Computed properties of RuPd3Co2 (P3m1)

RuPd3Co2 was modelled from RuNi3Cu2 (P3m1; itself made from Ni by substitution) by replacing Cu by Co, then replacing Ni by Pd.

Method
The geometry is from r2SCAN (VASP, 450 eV cutoff) under symmetry constraints. Single-point runs followed with rSCAN (Quantum ESPRESSO). Values from PBEsol (VASP) and the machine-learned potential PET-OMat-S follow a separate relaxation.

Computing times, on virtual CPUs of a shared AMD EPYC server
Method | k-points | One run
r2SCAN (VASP) | 18×18×3 | not given
PBEsol (VASP) | 18×18×3 | not given
rSCAN (Quantum ESPRESSO) | 18×18×3 | 35 min on 16 CPUs
PET-OMat-S | n/a | under 1 s on 1 CPU
PBEsol+DMFT (w2dynamics) | 20×20×4 | not given
One run is the wall time to compute the 6-atom cell from scratch, at fixed geometry with those k-points, plus any analysis of its bands, orbitals and charges, which differs between methods. DMFT's k-points and times are for primitive cells, which can have fewer atoms, and one run covers its bands and all the iterations of its loop.

r2SCAN tends to overstate a metal's moments. Optical values are for the mean permittivity over polarisations, from direct transitions, broadened by 0.1 eV or more, and lack excitons, local fields and phonons. They have a k-mesh of their own (30×30×6), which can leave them a few per cent off. Free electrons have Gaussian fillings of 0.2 eV here, and an assumed damping of 0.1 eV. In tests on known metals, the reflectance of orange or red light was typically 5 points off, but up to 30 in coloured ones such as copper and gold. In tests on known crystals, the index and extinction at 193 nm were typically 0.1 off, and at times 0.6. The spins were started parallel, and another order may lie lower.

Properties
Property | Method and value
Formation energy (eV/atom) | r2SCAN gives 0.101, PBEsol gives 0.112, PET-OMat-S gives 0.104
Spin moment per atom (μB) | r2SCAN gives 0.85, PBEsol gives 0.60, rSCAN gives 0.36
Volume per atom (Å³) | r2SCAN gives 13.57, PBEsol gives 13.08, PET-OMat-S gives 13.70
Reflectance at 589 nm (%) | r2SCAN gives 73.5, PBEsol gives 75.5
Refractive index at 589 nm | r2SCAN gives 2.24, PBEsol gives 2.20
Extinction coefficient at 193 nm | r2SCAN gives 1.83, PBEsol gives 1.89
Bulk modulus (GPa) | PET-OMat-S gives 191

It has no band gap in r2SCAN, and the states at the Fermi level are mainly Pd d and Co d. Dynamical mean-field theory (PBEsol+DMFT in w2dynamics; U = 7.3 eV and J = 0.88 eV on Co d; U = 5.1 eV and J = 0.7 eV on Pd d; U = 4.7 eV and J = 0.62 eV on Ru d) describes the paramagnet at 600 K. Such results depend on U and J. The paramagnet is a metal whose quasiparticles are damped, so its mass enhancement is rough. It has a mass enhancement of 3.0 and unscreened d moments of up to 1.6 μB.

Stability
At 0 K, PET-OMat-S finds no imaginary vibration at the zone centre. In r2SCAN it is unstable against its elements.

Structure
The crystal is trigonal (P3m1). Its primitive cell in fractional coordinates:
a, b, c = 2.686, 2.686, 13.033 Å; α, β, γ = 90°, 90°, 120°
Pd 0 0 0.9966
Pd 0.3333 0.6667 0.1766
Pd 0.6667 0.3333 0.8159
Co 0 0 0.5062
Co 0.3333 0.6667 0.6556
Ru 0.6667 0.3333 0.3491